Relaxed structures: Mg2BVO6

One point defect at a time was put into Mg2BVO6: B vacancy; F interstitial. The perfect cell has 40 atoms. Its lattice was held, and the atoms relaxed.

A neutral B vacancy in Mg2BVO6 (R3), 40-atom cell, spin-polarized, relaxed in PBEsol (Quantum ESPRESSO):
{"group": "R3", "cell": {"a": 9.618, "c": 14.226}, "sites": [["B", "9b", 0.1665, 0.8268, 0.4251], ["Mg", "3a", 0, 0, 0.348], ["Mg", "3a", 0, 0, 0.6554], ["Mg", "9b", 0.0047, 0.501, 0.3539], ["Mg", "9b", 0.1632, 0.8279, 0.986], ["O", "9b", 0.0126, 0.6955, 0.4199], ["O", "9b", 0.0142, 0.8454, 0.2519], ["O", "9b", 0.0162, 0.3438, 0.2584], ["O", "9b", 0.0199, 0.1998, 0.4215], ["O", "9b", 0.0316, 0.2182, 0.0932], ["O", "9b", 0.1579, 0.6707, 0.2519], ["O", "9b", 0.1624, 0.1486, 0.9255], ["O", "9b", 0.1746, 0.0315, 0.7574], ["V", "3a", 0, 0, 0.8699], ["V", "9b", 0.0019, 0.4975, 0.8669]]}

A neutral F interstitial in Mg2BVO6 (R3), 40-atom cell, spin-polarized, relaxed in PBEsol (Quantum ESPRESSO):
41
Lattice="-4.809 2.7765 4.742 0 5.5529 -4.742 -4.809 -2.7765 -4.742" pbc="T T T"
B -4.94 2.693 -8.163
O -3.97 4.245 -6.021
O -6.441 2.733 -5.876
O -3.856 1.408 -5.798
Mg -4.65 -0.124 -4.874
Mg -7.152 4.491 -4.871
Mg -2.414 4.146 -4.768
Mg -4.849 2.795 -4.556
O -5.364 -1.588 -3.67
O -5.763 1.241 -3.569
O -5.587 4.498 -3.58
B -7.161 1.4 -3.495
B -2.445 1.473 -3.469
O -7.69 2.715 -3.511
O -3.046 2.726 -3.502
O -0.915 4.33 -3.465
O -3.339 5.425 -3.49
O -3.277 0.344 -3.379
B -4.716 5.58 -3.427
O -8.393 5.217 -3.163
V -4.744 0.095 -2.001
V -7.191 4.072 -1.954
V -2.414 4.2 -1.877
O -6.29 -0.138 -1.586
O -8.995 1.421 -1.535
O -1.576 -0.04 -1.261
O -6.444 2.802 -1.274
O -6.441 5.498 -1.271
O -1.677 2.871 -1.134
O -3.938 4.232 -1.126
O -4.069 1.301 -1.019
O -4.09 7.118 -0.941
Mg -4.918 2.759 -0.077
F -7.389 0.921 0.187
Mg -2.398 1.43 0.192
Mg -4.734 5.555 0.264
O -5.893 4.064 1.124
O -3.214 3.071 1.174
O -5.225 1.328 1.426
Mg -7.189 1.39 2.018
V -4.778 2.749 2.787
